Relaxed structures: SmYO2Br2

Biaxial strain was applied to SmYO2Br2 in the (001) plane. Positive strain is tensile. Indices refer to the conventional cell of the ordered crystal (Imma). On the tetragonal axes of the simpler crystal in which Y and Sm aren't told apart, (001) is of the type {001}. The atoms and the rest of the lattice relaxed, so that the only stress is the imposed one.

SmYO2Br2 (Imma), spin-polarized, relaxed in rVV10 (our DFT code):
{"group": "Imma", "cell": {"a": 5.537, "b": 5.564, "c": 16.213}, "sites": [["Br", "4e", 0, 0.25, 0.4225], ["Br", "4e", 0, 0.25, 0.9223], ["O", "8g", 0.25, 0.0036, 0.75], ["Sm", "4e", 0, 0.25, 0.1749], ["Y", "4e", 0, 0.25, 0.6806]]}

SmYO2Br2 (Imma), spin-polarized, relaxed in r2SCAN+D3(BJ) (VASP):
{"group": "Imma", "cell": {"a": 5.489, "b": 5.489, "c": 16.181}, "sites": [["Br", "4e", 0, 0.25, 0.17], ["Br", "4e", 0, 0.25, 0.6706], ["O", "8f", 0.2476, 0, 0.5], ["Sm", "4e", 0, 0.25, 0.9251], ["Y", "4e", 0, 0.25, 0.4319]]}

SmYO2Br2 (Imma), -1% biaxial strain in the (001) plane, spin-polarized, relaxed in rVV10 (our DFT code):
{"group": "Imma", "cell": {"a": 5.479, "b": 5.507, "c": 16.532}, "sites": [["Br", "4e", 0, 0.25, 0.421], ["Br", "4e", 0, 0.25, 0.9213], ["O", "8g", 0.25, 0.0034, 0.25], ["Sm", "4e", 0, 0.25, 0.6755], ["Y", "4e", 0, 0.25, 0.1808]]}

SmYO2Br2 (Imma), +0.5% biaxial strain in the (001) plane, spin-polarized, relaxed in rVV10 (our DFT code):
{"group": "Imma", "cell": {"a": 5.562, "b": 5.59, "c": 16.062}, "sites": [["Br", "4e", 0, 0.25, 0.423], ["Br", "4e", 0, 0.25, 0.923], ["O", "8g", 0.25, 0.0037, 0.25], ["Sm", "4e", 0, 0.25, 0.6746], ["Y", "4e", 0, 0.25, 0.1804]]}

SmYO2Br2 (Imma), +0.5% biaxial strain in the (001) plane, spin-polarized, relaxed in r2SCAN+D3(BJ) (VASP):
{"group": "Imma", "cell": {"a": 5.515, "b": 5.516, "c": 16.009}, "sites": [["Br", "4e", 0, 0.25, 0.3286], ["Br", "4e", 0, 0.25, 0.8294], ["O", "8f", 0.2475, 0, 0.5], ["Sm", "4e", 0, 0.25, 0.0753], ["Y", "4e", 0, 0.25, 0.5683]]}

SmYO2Br2 (Imma), +1% biaxial strain in the (001) plane, spin-polarized, relaxed in rVV10 (our DFT code):
{"group": "Imma", "cell": {"a": 5.59, "b": 5.618, "c": 15.881}, "sites": [["Br", "4e", 0, 0.25, 0.4238], ["Br", "4e", 0, 0.25, 0.9239], ["O", "8g", 0.25, 0.0039, 0.75], ["Sm", "4e", 0, 0.25, 0.1742], ["Y", "4e", 0, 0.25, 0.6802]]}

SmYO2Br2 (Imma), +1% biaxial strain in the (001) plane, other dimensions held, spin-polarized, relaxed in r2SCAN+D3(BJ) (VASP):
{"group": "Imma", "cell": {"a": 5.543, "b": 5.544, "c": 16.182}, "sites": [["Br", "4e", 0, 0.25, 0.3302], ["Br", "4e", 0, 0.25, 0.8311], ["O", "8f", 0.2474, 0, 0.5], ["Sm", "4e", 0, 0.25, 0.0741], ["Y", "4e", 0, 0.25, 0.5671]]}
